Relaxed structures: Bi2TaVO8

In Bi2TaVO8, every V atom was replaced by P, As, Nb or Sb. Each began in the structure of Bi2TaVO8, and the atoms and the lattice relaxed within its symmetry.

Bi2TaVO8 (P2/c), relaxed in r2SCAN (VASP):
{"group": "P2/c", "cell": {"a": 6.175, "b": 10.42, "c": 6.197, "beta": 115.02}, "sites": [["Bi", "2e", 0, 0.1288, 0.25], ["Bi", "2f", 0.5, 0.3816, 0.25], ["O", "4g", 0.0675, 0.2857, 0], ["O", "4g", 0.2289, 0.0308, 0.6706], ["O", "4g", 0.2596, 0.4654, 0.8327], ["O", "4g", 0.4121, 0.2229, 0.4698], ["Ta", "2f", 0.5, 0.1297, 0.75], ["V", "2e", 0, 0.3767, 0.75]]}

Bi2TaVO8 (P2/c), relaxed in PBEsol (VASP):
{"group": "P2/c", "cell": {"a": 6.16, "b": 10.414, "c": 6.181, "beta": 115.33}, "sites": [["Bi", "2e", 0, 0.1291, 0.25], ["Bi", "2f", 0.5, 0.3819, 0.25], ["O", "4g", 0.0692, 0.2857, 0.0013], ["O", "4g", 0.2277, 0.0309, 0.6703], ["O", "4g", 0.2607, 0.4653, 0.8333], ["O", "4g", 0.4105, 0.2233, 0.4686], ["Ta", "2f", 0.5, 0.1298, 0.75], ["V", "2e", 0, 0.3766, 0.75]]}

Bi2TaPO8 (P2/c), relaxed in PBEsol (VASP):
{"group": "P2/c", "cell": {"a": 6.039, "b": 10.261, "c": 6.14, "beta": 115.54}, "sites": [["Bi", "2e", 0, 0.1334, 0.25], ["Bi", "2f", 0.5, 0.3855, 0.25], ["O", "4g", 0.0635, 0.2908, 0.9807], ["O", "4g", 0.2274, 0.0313, 0.6695], ["O", "4g", 0.2374, 0.4578, 0.8199], ["O", "4g", 0.4086, 0.2264, 0.4618], ["P", "2e", 0, 0.3745, 0.75], ["Ta", "2f", 0.5, 0.1347, 0.75]]}

Bi2TaAsO8 (P2/c), relaxed in PBEsol (VASP):
{"group": "P2/c", "cell": {"a": 6.148, "b": 10.422, "c": 6.193, "beta": 115.16}, "sites": [["As", "2e", 0, 0.3753, 0.75], ["Bi", "2e", 0, 0.1291, 0.25], ["Bi", "2f", 0.5, 0.378, 0.25], ["O", "4g", 0.0808, 0.2853, 0.0055], ["O", "4g", 0.2276, 0.0305, 0.6709], ["O", "4g", 0.2606, 0.4621, 0.8311], ["O", "4g", 0.4086, 0.2216, 0.4677], ["Ta", "2f", 0.5, 0.1293, 0.75]]}

Bi2TaNbO8 (P2/c), relaxed in PBEsol (VASP):
{"group": "P2/c", "cell": {"a": 6.254, "b": 10.53, "c": 6.253, "beta": 114.62}, "sites": [["Bi", "2e", 0, 0.1255, 0.25], ["Bi", "2f", 0.5, 0.3755, 0.25], ["Nb", "2e", 0, 0.3751, 0.75], ["O", "4g", 0.0823, 0.2808, 0.0215], ["O", "4g", 0.2277, 0.03, 0.6685], ["O", "4g", 0.2718, 0.4695, 0.8335], ["O", "4g", 0.4173, 0.2202, 0.4775], ["Ta", "2f", 0.5, 0.1251, 0.75]]}

Bi2TaSbO8 (P2/c), relaxed in PBEsol (VASP):
{"group": "P2/c", "cell": {"a": 6.263, "b": 10.548, "c": 6.263, "beta": 114.14}, "sites": [["Bi", "2e", 0, 0.1245, 0.25], ["Bi", "2f", 0.5, 0.374, 0.25], ["O", "4g", 0.0933, 0.28, 0.0312], ["O", "4g", 0.2275, 0.0302, 0.6717], ["O", "4g", 0.2816, 0.4692, 0.8496], ["O", "4g", 0.4141, 0.2184, 0.4776], ["Sb", "2e", 0, 0.3749, 0.75], ["Ta", "2f", 0.5, 0.1241, 0.75]]}

Bi2TaNbO8 (P2/c), held on the lattice of Bi2TaVO8, relaxed in r2SCAN (VASP):
{"group": "P2/c", "cell": {"a": 6.175, "b": 10.42, "c": 6.197, "beta": 115.02}, "sites": [["Bi", "2e", 0, 0.1256, 0.25], ["Bi", "2f", 0.5, 0.3754, 0.25], ["Nb", "2e", 0, 0.3749, 0.75], ["O", "4g", 0.0829, 0.28, 0.0231], ["O", "4g", 0.226, 0.0295, 0.6679], ["O", "4g", 0.2736, 0.4702, 0.834], ["O", "4g", 0.4171, 0.221, 0.4762], ["Ta", "2f", 0.5, 0.1254, 0.75]]}

Bi2TaNbO8 (P2/c), held on the lattice of Bi2TaVO8, relaxed in PBEsol (VASP):
{"group": "P2/c", "cell": {"a": 6.16, "b": 10.415, "c": 6.181, "beta": 115.33}, "sites": [["Bi", "2e", 0, 0.1257, 0.25], ["Bi", "2f", 0.5, 0.3755, 0.25], ["Nb", "2e", 0, 0.3748, 0.75], ["O", "4g", 0.0838, 0.28, 0.0242], ["O", "4g", 0.2247, 0.0294, 0.667], ["O", "4g", 0.2746, 0.4702, 0.835], ["O", "4g", 0.416, 0.2211, 0.4749], ["Ta", "2f", 0.5, 0.1254, 0.75]]}
